Relaxed structures: HgGaCl4

In HgGaCl4, every Hg atom was replaced by Cu, Ag or Au. Each began in the structure of HgGaCl4, and the atoms and the lattice relaxed within its symmetry.

HgGaCl4 (P-1), relaxed in rev-vdW-DF2 (VASP):
{"group": "P-1", "cell": {"a": 6.363, "b": 6.432, "c": 9.311, "alpha": 83.46, "beta": 74.21, "gamma": 62.07}, "sites": [["Cl", "2i", 0.1036, 0.8336, 0.6685], ["Cl", "2i", 0.2531, 0.4687, 0.3363], ["Cl", "2i", 0.3283, 0.8319, 0.9949], ["Cl", "2i", 0.4204, 0.1706, 0.6757], ["Ga", "2i", 0.3825, 0.8525, 0.7515], ["Hg", "2i", 0.0639, 0.4898, 0.1226]]}

AuGaCl4 (P-1), held on the lattice of HgGaCl4, relaxed in rev-vdW-DF2 (VASP):
{"group": "P-1", "cell": {"a": 6.364, "b": 6.433, "c": 9.312, "alpha": 83.45, "beta": 74.21, "gamma": 62.06}, "sites": [["Au", "2i", 0.1257, 0.4951, 0.1134], ["Cl", "2i", 0.0578, 0.2161, 0.2771], ["Cl", "2i", 0.2596, 0.7674, 0.9901], ["Cl", "2i", 0.2946, 0.0907, 0.6655], ["Cl", "2i", 0.3815, 0.5676, 0.3452], ["Ga", "2i", 0.3024, 0.7588, 0.7394]]}
